Relaxed structures: MgHg7SSe7

In MgHg7SSe7, every Mg atom was replaced by Be, Zn or Pb. Each began in the structure of MgHg7SSe7, and the atoms and the lattice relaxed within its symmetry.

MgHg7SSe7 (P3m1), relaxed in PBEsol (our DFT code):
{"group": "P3m1", "cell": {"a": 4.301, "c": 28.043}, "sites": [["Hg", "1a", 0, 0, 0.368], ["Hg", "1a", 0, 0, 0.6232], ["Hg", "1a", 0, 0, 0.8779], ["Hg", "1c", "2/3", "1/3", 0.0057], ["Hg", "1c", "2/3", "1/3", 0.2515], ["Hg", "1c", "2/3", "1/3", 0.4958], ["Hg", "1c", "2/3", "1/3", 0.7506], ["Mg", "1a", 0, 0, 0.1267], ["S", "1c", "2/3", "1/3", 0.3425], ["Se", "1a", 0, 0, 0.219], ["Se", "1a", 0, 0, 0.4635], ["Se", "1a", 0, 0, 0.718], ["Se", "1a", 0, 0, 0.9726], ["Se", "1c", "2/3", "1/3", 0.1005], ["Se", "1c", "2/3", "1/3", 0.5907], ["Se", "1c", "2/3", "1/3", 0.8453]]}

MgHg7SSe7 (P3m1), relaxed in GAM (VASP):
{"group": "P3m1", "cell": {"a": 4.464, "c": 29.274}, "sites": [["Hg", "1a", 0, 0, 0.3672], ["Hg", "1a", 0, 0, 0.6233], ["Hg", "1a", 0, 0, 0.8795], ["Hg", "1c", "2/3", "1/3", 0.0078], ["Hg", "1c", "2/3", "1/3", 0.2501], ["Hg", "1c", "2/3", "1/3", 0.495], ["Hg", "1c", "2/3", "1/3", 0.7514], ["Mg", "1a", 0, 0, 0.127], ["S", "1c", "2/3", "1/3", 0.3404], ["Se", "1a", 0, 0, 0.2168], ["Se", "1a", 0, 0, 0.4622], ["Se", "1a", 0, 0, 0.7182], ["Se", "1a", 0, 0, 0.9741], ["Se", "1c", "2/3", "1/3", 0.1025], ["Se", "1c", "2/3", "1/3", 0.5901], ["Se", "1c", "2/3", "1/3", 0.8462]]}

MgHg7SSe7 (P3m1), relaxed in r2SCAN+SOC (our DFT code):
{"group": "P3m1", "cell": {"a": 4.316, "c": 28.21}, "sites": [["Hg", "1a", 0, 0, 0.3682], ["Hg", "1a", 0, 0, 0.6233], ["Hg", "1a", 0, 0, 0.8781], ["Hg", "1c", "2/3", "1/3", 0.0059], ["Hg", "1c", "2/3", "1/3", 0.2514], ["Hg", "1c", "2/3", "1/3", 0.4959], ["Hg", "1c", "2/3", "1/3", 0.7508], ["Mg", "1a", 0, 0, 0.1266], ["S", "1c", "2/3", "1/3", 0.3423], ["Se", "1a", 0, 0, 0.2185], ["Se", "1a", 0, 0, 0.4635], ["Se", "1a", 0, 0, 0.718], ["Se", "1a", 0, 0, 0.9726], ["Se", "1c", "2/3", "1/3", 0.1006], ["Se", "1c", "2/3", "1/3", 0.5907], ["Se", "1c", "2/3", "1/3", 0.8453]]}

BeHg7SSe7 (P3m1), unstable to distortion according to a learned potential, relaxed in PBEsol (our DFT code):
{"group": "P3m1", "cell": {"a": 4.214, "c": 27.98}, "sites": [["Be", "1a", 0, 0, 0.1293], ["Hg", "1a", 0, 0, 0.3637], ["Hg", "1a", 0, 0, 0.6242], ["Hg", "1a", 0, 0, 0.8844], ["Hg", "1c", "2/3", "1/3", 0.0151], ["Hg", "1c", "2/3", "1/3", 0.2445], ["Hg", "1c", "2/3", "1/3", 0.4942], ["Hg", "1c", "2/3", "1/3", 0.7543], ["S", "1c", "2/3", "1/3", 0.3344], ["Se", "1a", 0, 0, 0.2082], ["Se", "1a", 0, 0, 0.4581], ["Se", "1a", 0, 0, 0.7181], ["Se", "1a", 0, 0, 0.9781], ["Se", "1c", "2/3", "1/3", 0.1091], ["Se", "1c", "2/3", "1/3", 0.5881], ["Se", "1c", "2/3", "1/3", 0.8481]]}

BeHg7SSe7 (P3m1), unstable to distortion according to a learned potential, relaxed in r2SCAN+SOC (our DFT code):
{"group": "P3m1", "cell": {"a": 4.23, "c": 28.173}, "sites": [["Be", "1a", 0, 0, 0.1298], ["Hg", "1a", 0, 0, 0.3642], ["Hg", "1a", 0, 0, 0.6244], ["Hg", "1a", 0, 0, 0.8844], ["Hg", "1c", "2/3", "1/3", 0.0149], ["Hg", "1c", "2/3", "1/3", 0.2449], ["Hg", "1c", "2/3", "1/3", 0.4945], ["Hg", "1c", "2/3", "1/3", 0.7543], ["S", "1c", "2/3", "1/3", 0.3344], ["Se", "1a", 0, 0, 0.2082], ["Se", "1a", 0, 0, 0.4582], ["Se", "1a", 0, 0, 0.7179], ["Se", "1a", 0, 0, 0.9776], ["Se", "1c", "2/3", "1/3", 0.1084], ["Se", "1c", "2/3", "1/3", 0.588], ["Se", "1c", "2/3", "1/3", 0.8477]]}

ZnHg7SSe7 (P3m1), relaxed in PBEsol (our DFT code):
{"group": "P3m1", "cell": {"a": 4.263, "c": 28.036}, "sites": [["Hg", "1a", 0, 0, 0.3664], ["Hg", "1a", 0, 0, 0.6237], ["Hg", "1a", 0, 0, 0.8806], ["Hg", "1c", "2/3", "1/3", 0.0094], ["Hg", "1c", "2/3", "1/3", 0.2487], ["Hg", "1c", "2/3", "1/3", 0.4952], ["Hg", "1c", "2/3", "1/3", 0.7521], ["S", "1c", "2/3", "1/3", 0.3393], ["Se", "1a", 0, 0, 0.2148], ["Se", "1a", 0, 0, 0.4614], ["Se", "1a", 0, 0, 0.718], ["Se", "1a", 0, 0, 0.9748], ["Se", "1c", "2/3", "1/3", 0.1039], ["Se", "1c", "2/3", "1/3", 0.5897], ["Se", "1c", "2/3", "1/3", 0.8464], ["Zn", "1a", 0, 0, 0.1274]]}

ZnHg7SSe7 (P3m1), relaxed in r2SCAN+SOC (our DFT code):
{"group": "P3m1", "cell": {"a": 4.28, "c": 28.21}, "sites": [["Hg", "1a", 0, 0, 0.3667], ["Hg", "1a", 0, 0, 0.6238], ["Hg", "1a", 0, 0, 0.8805], ["Hg", "1c", "2/3", "1/3", 0.0093], ["Hg", "1c", "2/3", "1/3", 0.2489], ["Hg", "1c", "2/3", "1/3", 0.4954], ["Hg", "1c", "2/3", "1/3", 0.7522], ["S", "1c", "2/3", "1/3", 0.3393], ["Se", "1a", 0, 0, 0.2147], ["Se", "1a", 0, 0, 0.4615], ["Se", "1a", 0, 0, 0.718], ["Se", "1a", 0, 0, 0.9745], ["Se", "1c", "2/3", "1/3", 0.1036], ["Se", "1c", "2/3", "1/3", 0.5897], ["Se", "1c", "2/3", "1/3", 0.8463], ["Zn", "1a", 0, 0, 0.1275]]}

PbHg7SSe7 (P3m1), unstable to distortion according to a learned potential, relaxed in PBEsol (our DFT code):
{"group": "P3m1", "cell": {"a": 4.324, "c": 29.108}, "sites": [["Hg", "1a", 0, 0, 0.3787], ["Hg", "1a", 0, 0, 0.6232], ["Hg", "1a", 0, 0, 0.867], ["Hg", "1c", "2/3", "1/3", 0.2673], ["Hg", "1c", "2/3", "1/3", 0.5012], ["Hg", "1c", "2/3", "1/3", 0.7452], ["Hg", "1c", "2/3", "1/3", 0.9888], ["Pb", "1a", 0, 0, 0.1298], ["S", "1c", "2/3", "1/3", 0.3557], ["Se", "1a", 0, 0, 0.2366], ["Se", "1a", 0, 0, 0.4714], ["Se", "1a", 0, 0, 0.7154], ["Se", "1a", 0, 0, 0.9594], ["Se", "1c", "2/3", "1/3", 0.0812], ["Se", "1c", "2/3", "1/3", 0.5934], ["Se", "1c", "2/3", "1/3", 0.8374]]}

PbHg7SSe7 (P3m1), unstable to distortion according to a learned potential, relaxed in GAM (VASP):
{"group": "P3m1", "cell": {"a": 4.508, "c": 30.393}, "sites": [["Hg", "1a", 0, 0, 0.3782], ["Hg", "1a", 0, 0, 0.6225], ["Hg", "1a", 0, 0, 0.868], ["Hg", "1c", "2/3", "1/3", 0.2665], ["Hg", "1c", "2/3", "1/3", 0.5001], ["Hg", "1c", "2/3", "1/3", 0.7454], ["Hg", "1c", "2/3", "1/3", 0.9901], ["Pb", "1a", 0, 0, 0.1291], ["S", "1c", "2/3", "1/3", 0.3546], ["Se", "1a", 0, 0, 0.2354], ["Se", "1a", 0, 0, 0.4706], ["Se", "1a", 0, 0, 0.7154], ["Se", "1a", 0, 0, 0.9611], ["Se", "1c", "2/3", "1/3", 0.0836], ["Se", "1c", "2/3", "1/3", 0.5927], ["Se", "1c", "2/3", "1/3", 0.8384]]}

PbHg7SSe7 (P3m1), unstable to distortion according to a learned potential, relaxed in r2SCAN+SOC (our DFT code):
{"group": "P3m1", "cell": {"a": 4.342, "c": 29.318}, "sites": [["Hg", "1a", 0, 0, 0.3793], ["Hg", "1a", 0, 0, 0.6232], ["Hg", "1a", 0, 0, 0.8665], ["Hg", "1c", "2/3", "1/3", 0.2679], ["Hg", "1c", "2/3", "1/3", 0.5015], ["Hg", "1c", "2/3", "1/3", 0.7449], ["Hg", "1c", "2/3", "1/3", 0.9879], ["Pb", "1a", 0, 0, 0.1293], ["S", "1c", "2/3", "1/3", 0.3563], ["Se", "1a", 0, 0, 0.2372], ["Se", "1a", 0, 0, 0.472], ["Se", "1a", 0, 0, 0.7154], ["Se", "1a", 0, 0, 0.959], ["Se", "1c", "2/3", "1/3", 0.0805], ["Se", "1c", "2/3", "1/3", 0.5937], ["Se", "1c", "2/3", "1/3", 0.8372]]}
